Relaxed structures: CdZnO2

Biaxial strain was applied to CdZnO2 in the (10-10) plane. Positive strain is tensile. The atoms and the rest of the lattice relaxed, so that the only stress is the imposed one.

CdZnO2 (P3m1), -0.75% biaxial strain in the (10-10) plane, relaxed in PBEsol (VASP):
{"group": "Cm", "cell": {"a": 5.913, "b": 3.354, "c": 5.595, "beta": 90.11}, "sites": [["Cd", "2a", 0.1682, 0.5, 0.0101], ["O", "2a", 0.1681, 0.5, 0.402], ["O", "2a", 0.4976, 0.5, 0.8473], ["Zn", "2a", 0.4995, 0.5, 0.5012]]}

CdZnO2 (P3m1), +0.75% biaxial strain in the (10-10) plane, relaxed in PBEsol (VASP):
{"group": "Cm", "cell": {"a": 5.795, "b": 3.405, "c": 5.679, "beta": 90.07}, "sites": [["Cd", "2a", 0.1654, 0.5, 0.9881], ["O", "2a", 0.0024, 0, 0.1544], ["O", "2a", 0.1651, 0.5, 0.6004], ["Zn", "2a", 0.0005, 0, 0.4965]]}

CdZnO2 (P3m1), +1.5% biaxial strain in the (10-10) plane, relaxed in PBEsol (VASP):
{"group": "Cm", "cell": {"a": 5.737, "b": 3.43, "c": 5.721, "beta": 90.15}, "sites": [["Cd", "2a", 0.3361, 0, 0.0126], ["O", "2a", 0.3365, 0, 0.3985], ["O", "2a", 0.4951, 0.5, 0.8449], ["Zn", "2a", 0.499, 0.5, 0.5046]]}

CdZnO2 (P3m1), +1.5% biaxial strain in the (10-10) plane, other dimensions held, relaxed in PBEsol (VASP):
{"group": "Cm", "cell": {"a": 5.853, "b": 3.43, "c": 5.721, "beta": 90.0}, "sites": [["Cd", "2a", 0.3342, 0, 0.0107], ["O", "2a", 0.3347, 0, 0.3992], ["O", "2a", 0.498, 0.5, 0.8464], ["Zn", "2a", 0.4998, 0.5, 0.5043]]}
